Crystal record: W2MoSiN4 (P-3m1)

This crystal was derived from W2MoCrN4 (P-3m1; itself made from MoN by substitution) by replacing Cr by Si.

PBEsol: plane-wave DFT (VASP), gave the structure
PET-OMat-S: machine-learned potential, relaxed for itself

Computing times, on virtual CPUs of a shared server
Method | k-points | Work | Runs | Total CPU time
PBEsol (VASP) | 16×16×4 | 5 cells of 8 atoms, relaxed | 30 | 68 min
r2SCAN (VASP) | 16×16×4 | 5 cells of 8 atoms, relaxed | 19 | 3.4 h
PET-OMat-S | n/a | 5 cells of 8 atoms, relaxed, some with phonons and elastic constants | 108 | 0.8 min
This crystal was computed as one of a series. A total includes any relaxation, mostly from another method's geometry, and further runs for band edges, spin states, other properties or references, whose cells and meshes can differ.

A machine-learned potential finds that this structure, once disturbed, distorts and gains at least 97 meV per atom. The density of states is a broadened average over interpolated bands, and can be 20% or more from the value at the Fermi level itself.

The crystal is trigonal (P-3m1). Its primitive cell in extended XYZ format, in Å:
8
Lattice="2.7992 0 0 -1.3996 2.4242 0 0 0 11.3189" pbc="T T T"
N 0 1.616 4.618
N 1.4 0.808 6.701
N 1.4 0.808 9.837
N 0 1.616 1.482
Si 0 0 5.659
Mo 0 0 0
W 0 0 2.854
W 0 0 8.465

Property | Method and value
Formation energy (eV/atom) | PBEsol gives −0.353, PET-OMat-S gives −0.211
Volume per atom (Å³) | PBEsol gives 9.60, PET-OMat-S gives 9.85
Density of states at E_F (states/eV per atom) | PBEsol gives 0.41

It has no band gap in PBEsol, and the states at the Fermi level are mainly W d and Mo d.

At 0 K, PET-OMat-S finds it unstable against strain.